Relaxed structures: Sr2TiNbO6

In Sr2TiNbO6, one Sr atom in 6 was replaced by Ca, Sc or La. All runs used one cell of 30 atoms, in which the atoms and the lattice relaxed.

Ca substituting for Sr in Sr2TiNbO6 (I4/m), 1 in 6, relaxed in PBEsol (Quantum ESPRESSO):
{"group": "I-4", "cell": {"a": 5.55, "c": 23.827}, "sites": [["Ca", "2a", 0, 0, 0], ["Nb", "2c", 0, 0.5, 0.25], ["Nb", "4f", 0, 0.5, 0.5827], ["O", "4f", 0, 0.5, 0.0007], ["O", "4f", 0, 0.5, 0.1657], ["O", "4f", 0, 0.5, 0.6667], ["O", "8g", 0.2061, 0.7907, 0.0811], ["O", "8g", 0.209, 0.7879, 0.4166], ["O", "8g", 0.2194, 0.7768, 0.7501], ["Sr", "2b", 0, 0, 0.5], ["Sr", "4e", 0, 0, 0.1662], ["Sr", "4e", 0, 0, 0.3325], ["Ti", "2d", 0, 0.5, 0.75], ["Ti", "4f", 0, 0.5, 0.0828]]}

Sc substituting for Sr in Sr2TiNbO6 (I4/m), 1 in 6, relaxed in PBEsol (Quantum ESPRESSO):
30
Lattice="-5.5473 -0.0267 -0.0152 -0.0267 -5.5387 -0.0243 2.8198 2.8351 11.8484" pbc="T T T"
Nb -2.817 -2.817 0.013
Ti -0.039 -0.019 0.024
O -1.703 -4.466 0.168
O -4.569 -3.907 0.194
O -1.116 -1.762 0.207
Sc 0.193 -2.548 1.848
O -3.247 -2.564 1.994
O 0.191 -0.451 1.985
Sr -2.816 -0.033 2.01
O -1 -3.73 3.331
O -3.901 -4.339 3.924
Ti -2.771 -2.717 3.931
Nb 0.016 0.075 3.941
O -1.614 -1.089 3.956
O -4.327 -1.536 4.184
O -2.579 -2.908 5.852
Sr -0.034 -2.736 5.931
O -0.164 0.255 5.896
Sr -2.825 -0.022 5.965
O 1.285 -1.409 7.681
Nb -2.784 -2.759 7.875
O -1.458 -1.272 7.897
Ti -0.012 0.04 7.896
O 1.451 1.339 7.92
O -1.299 1.469 8.109
Sr 0.028 -2.699 9.763
O -2.93 -2.634 9.907
O 0.114 -0.112 9.898
Sr -2.737 0.049 9.857
O -1.153 1.651 11.633

La substituting for Sr in Sr2TiNbO6 (I4/m), 1 in 6, relaxed in PBEsol (Quantum ESPRESSO):
{"group": "I-4", "cell": {"a": 5.576, "c": 23.867}, "sites": [["La", "2a", 0, 0, 0], ["Nb", "2c", 0, 0.5, 0.25], ["Nb", "4f", 0, 0.5, 0.5837], ["O", "4f", 0, 0.5, 0.0007], ["O", "4f", 0, 0.5, 0.1656], ["O", "4f", 0, 0.5, 0.6669], ["O", "8g", 0.2072, 0.7889, 0.0813], ["O", "8g", 0.213, 0.7836, 0.4177], ["O", "8g", 0.2247, 0.7714, 0.7499], ["Sr", "2b", 0, 0, 0.5], ["Sr", "4e", 0, 0, 0.1683], ["Sr", "4e", 0, 0, 0.3316], ["Ti", "2d", 0, 0.5, 0.75], ["Ti", "4f", 0, 0.5, 0.0836]]}
